Relaxed structures: CaMgGa2Al

The outermost plane of Al on both faces of a (100) film of CaMgGa2Al was replaced by Ge, In or Sn. The film has 25 atoms in its cell. They relaxed, at the in-plane lattice that an earlier step gave it.

A (100) film of CaMgGa2Al, about 11 Å thick, relaxed in PBEsol:
25
Lattice="4.2507 0 0 0 11.3815 0 0 0 21.4991" pbc="T T F"
Mg 0 2.794 6.233
Ga 2.125 1.136 6.405
Ga 2.125 10.034 6.393
Al 0 8.612 6.604
Ca 2.125 5.858 6.721
Al 2.125 2.783 8.537
Ga 0 4.392 8.464
Ca 0 0.025 8.618
Ga 0 6.915 8.66
Mg 2.125 8.58 8.669
Ga 2.125 1.263 10.75
Mg 0 2.887 10.75
Ca 2.125 5.656 10.75
Al 0 8.609 10.75
Ga 2.125 10.21 10.75
Ga 0 6.915 12.84
Mg 2.125 8.58 12.83
Ca 0 0.025 12.881
Al 2.125 2.783 12.962
Ga 0 4.392 13.035
Ca 2.125 5.858 14.778
Al 0 8.612 14.895
Ga 2.125 1.136 15.095
Ga 2.125 10.034 15.107
Mg 0 2.794 15.266

A (100) film of CaMgGa2Al, about 11 Å thick, relaxed in r2SCAN:
25
Lattice="4.2507 0 0 0 11.3815 0 0 0 21.4991" pbc="T T F"
Mg 0 2.784 6.216
Ga 2.125 1.138 6.376
Ga 2.125 10.04 6.384
Al 0 8.624 6.579
Ca 2.125 5.867 6.67
Ga 0 4.385 8.444
Al 2.125 2.775 8.521
Ca 0 0.024 8.602
Ga 0 6.921 8.634
Mg 2.125 8.584 8.653
Ga 2.125 1.258 10.75
Mg 0 2.882 10.75
Ca 2.125 5.66 10.75
Al 0 8.605 10.75
Ga 2.125 10.198 10.75
Mg 2.125 8.584 12.847
Ca 0 0.024 12.898
Ga 0 6.921 12.865
Al 2.125 2.775 12.978
Ga 0 4.385 13.055
Ca 2.125 5.867 14.829
Al 0 8.624 14.92
Ga 2.125 1.138 15.124
Ga 2.125 10.04 15.115
Mg 0 2.784 15.283

A (100) film of CaMgGa2Al, about 11 Å thick, with Ge for the outermost Al, relaxed in PBEsol:
25
Lattice="4.2507 0 0 0 11.3815 0 0 0 22.0331" pbc="T T F"
Mg 0 2.786 6.487
Ga 2.125 10.001 6.644
Ga 2.125 1.123 6.71
Ge 0 8.488 6.808
Ca 2.125 5.977 6.924
Ga 0 4.416 8.669
Al 2.125 2.803 8.81
Ca 0 0.012 8.895
Mg 2.125 8.566 8.95
Ga 0 6.91 8.983
Ga 2.125 1.293 11.017
Mg 0 2.936 11.017
Ca 2.125 5.686 11.017
Al 0 8.594 11.017
Ga 2.125 10.212 11.017
Ca 0 0.012 13.138
Ga 0 6.91 13.05
Mg 2.125 8.566 13.083
Al 2.125 2.803 13.223
Ga 0 4.416 13.364
Ca 2.125 5.977 15.109
Ge 0 8.488 15.225
Ga 2.125 1.123 15.323
Ga 2.125 10.001 15.389
Mg 0 2.786 15.546

A (100) film of CaMgGa2Al, about 11 Å thick, with Ge for the outermost Al, relaxed in r2SCAN:
25
Lattice="4.2507 0 0 0 11.3815 0 0 0 22.0331" pbc="T T F"
Mg 0 2.773 6.466
Ga 2.125 10.015 6.646
Ga 2.125 1.131 6.66
Ge 0 8.498 6.785
Ca 2.125 5.99 6.876
Ga 0 4.405 8.653
Al 2.125 2.791 8.792
Ca 0 0.019 8.874
Mg 2.125 8.564 8.942
Ga 0 6.913 8.965
Ga 2.125 1.292 11.017
Mg 0 2.926 11.017
Ca 2.125 5.677 11.017
Al 0 8.587 11.017
Ga 2.125 10.205 11.017
Ga 0 6.913 13.068
Mg 2.125 8.564 13.091
Ca 0 0.019 13.16
Al 2.125 2.791 13.241
Ga 0 4.405 13.38
Ca 2.125 5.99 15.157
Ge 0 8.498 15.248
Ga 2.125 1.131 15.374
Ga 2.125 10.015 15.387
Mg 0 2.773 15.567

A (100) film of CaMgGa2Al, about 11 Å thick, with In for the outermost Al, relaxed in PBEsol:
25
Lattice="4.2507 0 0 0 11.3815 0 0 0 22.0331" pbc="T T F"
Mg 0 2.847 6.474
Ga 2.125 1.235 6.649
In 0 8.468 6.581
Ga 2.125 10.17 6.642
Ca 2.125 5.784 6.973
Al 2.125 2.774 8.818
Ga 0 4.381 8.75
Ca 0 0.054 8.881
Mg 2.125 8.573 8.888
Ga 0 6.884 8.982
Ga 2.125 1.25 11.017
Mg 0 2.871 11.017
Ca 2.125 5.632 11.017
Al 0 8.603 11.017
Ga 2.125 10.19 11.017
Ga 0 6.884 13.051
Mg 2.125 8.573 13.145
Ca 0 0.054 13.152
Al 2.125 2.774 13.215
Ga 0 4.381 13.283
Ca 2.125 5.784 15.06
Ga 2.125 1.235 15.384
Ga 2.125 10.17 15.391
In 0 8.468 15.452
Mg 0 2.847 15.559

A (100) film of CaMgGa2Al, about 11 Å thick, with In for the outermost Al, relaxed in r2SCAN:
25
Lattice="4.2507 0 0 0 11.3815 0 0 0 22.0331" pbc="T T F"
Mg 0 2.83 6.471
Ga 2.125 1.238 6.629
In 0 8.488 6.565
Ga 2.125 10.183 6.641
Ca 2.125 5.79 6.928
Ga 0 4.375 8.735
Al 2.125 2.77 8.805
Ca 0 0.051 8.867
Mg 2.125 8.57 8.877
Ga 0 6.887 8.959
Ga 2.125 1.246 11.017
Mg 0 2.865 11.017
Ca 2.125 5.634 11.017
Al 0 8.595 11.017
Ga 2.125 10.179 11.017
Ga 0 6.887 13.074
Ca 0 0.051 13.166
Al 2.125 2.77 13.228
Mg 2.125 8.57 13.156
Ga 0 4.375 13.298
Ca 2.125 5.79 15.105
Ga 2.125 1.238 15.404
Ga 2.125 10.183 15.392
In 0 8.488 15.468
Mg 0 2.83 15.562

A (100) film of CaMgGa2Al, about 11 Å thick, with Sn for the outermost Al, relaxed in PBEsol:
25
Lattice="4.2507 0 0 0 11.3815 0 0 0 22.0331" pbc="T T F"
Mg 0 2.834 6.479
Sn 0 8.444 6.566
Ga 2.125 1.213 6.707
Ga 2.125 10.145 6.671
Ca 2.125 5.82 6.94
Ga 0 4.398 8.712
Al 2.125 2.799 8.831
Ca 0 0.032 8.887
Mg 2.125 8.56 8.903
Ga 0 6.89 8.991
Ga 2.125 1.266 11.017
Mg 0 2.906 11.017
Ca 2.125 5.666 11.017
Al 0 8.584 11.017
Ga 2.125 10.19 11.017
Ga 0 6.89 13.042
Ca 0 0.032 13.146
Mg 2.125 8.56 13.13
Al 2.125 2.799 13.202
Ga 0 4.398 13.321
Ca 2.125 5.82 15.093
Ga 2.125 1.213 15.326
Ga 2.125 10.145 15.362
Sn 0 8.444 15.467
Mg 0 2.834 15.554

A (100) film of CaMgGa2Al, about 11 Å thick, with Sn for the outermost Al, relaxed in r2SCAN:
25
Lattice="4.2507 0 0 0 11.3815 0 0 0 22.0331" pbc="T T F"
Mg 0 2.819 6.468
Sn 0 8.461 6.541
Ga 2.125 1.217 6.674
Ga 2.125 10.158 6.663
Ca 2.125 5.825 6.896
Ga 0 4.391 8.699
Al 2.125 2.787 8.813
Ca 0 0.036 8.87
Mg 2.125 8.562 8.891
Ga 0 6.894 8.973
Ga 2.125 1.265 11.017
Mg 0 2.898 11.017
Ca 2.125 5.66 11.017
Al 0 8.581 11.017
Ga 2.125 10.183 11.017
Ga 0 6.894 13.06
Mg 2.125 8.562 13.142
Ca 0 0.036 13.163
Al 2.125 2.787 13.22
Ga 0 4.391 13.334
Ca 2.125 5.825 15.137
Ga 2.125 1.217 15.359
Ga 2.125 10.158 15.37
Sn 0 8.461 15.492
Mg 0 2.819 15.565
